ReZrSe4 (Cmmm)

This crystal was modelled from WTiSe4 (Cmmm; itself made from TiO2 by substitution) by replacing W by Re, then replacing Ti by Zr.

How was it computed?
r2SCAN: meta-GGA DFT (VASP), gave the structure
PBEsol: plane-wave DFT (VASP), relaxed for itself
PET-OMat-S: machine-learned potential, relaxed for itself

Computing times, on virtual CPUs of a shared Intel Xeon server
Method | k-points | One run
r2SCAN (VASP) | 7×7×12 | 7.6 min on 4 CPUs
PBEsol (VASP) | 7×7×12 | 3.5 min on 2 CPUs
r2SCAN+SOC (VASP) | 7×7×12 | 11 min on 12 CPUs
r2SCAN+rVV10 (VASP) | 7×7×12 | 15 min on 2 CPUs
rMS-RPBEl (VASP) | 7×7×12 | 3.9 min on 6 CPUs
PET-OMat-S | n/a | under 1 s on 1 CPU
One run is the wall time to compute the 6-atom cell from scratch, at fixed geometry with those k-points, plus any analysis of its bands, orbitals and charges, which differs between methods.

A machine-learned potential finds that this structure, once disturbed, distorts and gains at least 77 meV per atom. r2SCAN tends to overstate a metal's moments. The density of states is a broadened average over interpolated bands, and can be 20% or more from the value at the Fermi level itself. Bulk ReZrSe4 was computed with parallel spins. At its relaxed geometry under PBEsol, the lower of two antiparallel starts ends within 15 meV per magnetic atom, so the true order is left open. That test may not hold for r2SCAN, which finds much larger moments.

Where are the atoms?
The crystal is orthorhombic, Cmmm (No. 65), with a = 8.785 Å, b = 8.816 Å, c = 3.723 Å. Its sites are Zr 2b (0, 1/2, 0); Se 4h (0.290, 0, 1/2), 4i (0, 0.189, 0); Re 2d (0, 0, 1/2).

What is known of its stability?
At 0 K, PET-OMat-S finds it unstable against strain.

What does the calculation predict?
Formation energy (eV/atom): r2SCAN gives −0.642, PBEsol gives −0.490, PET-OMat-S gives −0.498
Spin moment per atom (μB): r2SCAN gives 0.31, PBEsol gives 0.15
Volume per atom (Å³): r2SCAN gives 24.03, PBEsol gives 23.16, PET-OMat-S gives 24.33
Density of states at E_F (states/eV per atom): r2SCAN gives 0.50, PBEsol gives 0.72

It has no band gap in r2SCAN, and the states at the Fermi level are mainly Re d and Se p.